Relaxed structures: Co7Al

A uniaxial stress strained Co7Al along [001]. Positive strain is tensile. The atoms and the rest of the lattice relaxed, so that the only stress is the imposed one.

Co7Al (Fm-3m), -1.5% uniaxial strain along [001], spin-polarized, relaxed in r2SCAN (our DFT code):
{"group": "I4/mmm", "cell": {"a": 5.046, "c": 6.979}, "sites": [["Al", "2b", 0, 0, 0.5], ["Co", "2a", 0, 0, 0], ["Co", "4c", 0, 0.5, 0], ["Co", "8f", 0.25, 0.25, 0.25]]}

Co7Al (Fm-3m), -1.5% uniaxial strain along [001], spin-polarized, relaxed in PBEsol (our DFT code):
{"group": "I4/mmm", "cell": {"a": 4.967, "c": 6.877}, "sites": [["Al", "2b", 0, 0, 0.5], ["Co", "2a", 0, 0, 0], ["Co", "4c", 0, 0.5, 0], ["Co", "8f", 0.25, 0.25, 0.25]]}

Co7Al (Fm-3m), -0.75% uniaxial strain along [001], spin-polarized, relaxed in r2SCAN (our DFT code):
{"group": "I4/mmm", "cell": {"a": 5.028, "c": 7.032}, "sites": [["Al", "2b", 0, 0, 0.5], ["Co", "2a", 0, 0, 0], ["Co", "4c", 0, 0.5, 0], ["Co", "8f", 0.25, 0.25, 0.25]]}

Co7Al (Fm-3m), -0.75% uniaxial strain along [001], spin-polarized, relaxed in PBEsol (our DFT code):
{"group": "I4/mmm", "cell": {"a": 4.951, "c": 6.929}, "sites": [["Al", "2b", 0, 0, 0.5], ["Co", "2a", 0, 0, 0], ["Co", "4c", 0, 0.5, 0], ["Co", "8f", 0.25, 0.25, 0.25]]}

Co7Al (Fm-3m), +0.75% uniaxial strain along [001], spin-polarized, relaxed in r2SCAN (our DFT code):
{"group": "I4/mmm", "cell": {"a": 4.994, "c": 7.138}, "sites": [["Al", "2b", 0, 0, 0.5], ["Co", "2a", 0, 0, 0], ["Co", "4c", 0, 0.5, 0], ["Co", "8f", 0.25, 0.25, 0.25]]}

Co7Al (Fm-3m), +0.75% uniaxial strain along [001], spin-polarized, relaxed in PBEsol (our DFT code):
{"group": "I4/mmm", "cell": {"a": 4.923, "c": 7.034}, "sites": [["Al", "2b", 0, 0, 0.5], ["Co", "2a", 0, 0, 0], ["Co", "4c", 0, 0.5, 0], ["Co", "8f", 0.25, 0.25, 0.25]]}

Co7Al (Fm-3m), +1.5% uniaxial strain along [001], spin-polarized, relaxed in r2SCAN (our DFT code):
{"group": "I4/mmm", "cell": {"a": 4.978, "c": 7.192}, "sites": [["Al", "2b", 0, 0, 0.5], ["Co", "2a", 0, 0, 0], ["Co", "4c", 0, 0.5, 0], ["Co", "8f", 0.25, 0.25, 0.25]]}

Co7Al (Fm-3m), +1.5% uniaxial strain along [001], spin-polarized, relaxed in PBEsol (our DFT code):
{"group": "I4/mmm", "cell": {"a": 4.909, "c": 7.086}, "sites": [["Al", "2b", 0, 0, 0.5], ["Co", "2a", 0, 0, 0], ["Co", "4c", 0, 0.5, 0], ["Co", "8f", 0.25, 0.25, 0.25]]}

Co7Al (Fm-3m), +1.5% uniaxial strain along [001], spin-polarized, relaxed in OFR2 (VASP):
{"group": "I4/mmm", "cell": {"a": 4.919, "c": 7.103}, "sites": [["Al", "2b", 0, 0, 0.5], ["Co", "2a", 0, 0, 0], ["Co", "4c", 0, 0.5, 0], ["Co", "8f", 0.25, 0.25, 0.25]]}

Co7Al (Fm-3m), +1.5% uniaxial strain along [001], spin-polarized, relaxed in HSE06 (our DFT code):
{"group": "I4/mmm", "cell": {"a": 5.06, "c": 7.305}, "sites": [["Al", "2b", 0, 0, 0.5], ["Co", "2a", 0, 0, 0], ["Co", "4c", 0, 0.5, 0], ["Co", "8f", 0.25, 0.25, 0.25]]}

Co7Al (Fm-3m), +1.5% uniaxial strain along [001], other dimensions held, spin-polarized, relaxed in r2SCAN (our DFT code):
{"group": "I4/mmm", "cell": {"a": 5.01, "c": 7.192}, "sites": [["Al", "2b", 0, 0, 0.5], ["Co", "2a", 0, 0, 0], ["Co", "4c", 0, 0.5, 0], ["Co", "8f", 0.25, 0.25, 0.25]]}

Co7Al (Fm-3m), +1.5% uniaxial strain along [001], other dimensions held, spin-polarized, relaxed in PBEsol (our DFT code):
{"group": "I4/mmm", "cell": {"a": 4.937, "c": 7.086}, "sites": [["Al", "2b", 0, 0, 0.5], ["Co", "2a", 0, 0, 0], ["Co", "4c", 0, 0.5, 0], ["Co", "8f", 0.25, 0.25, 0.25]]}
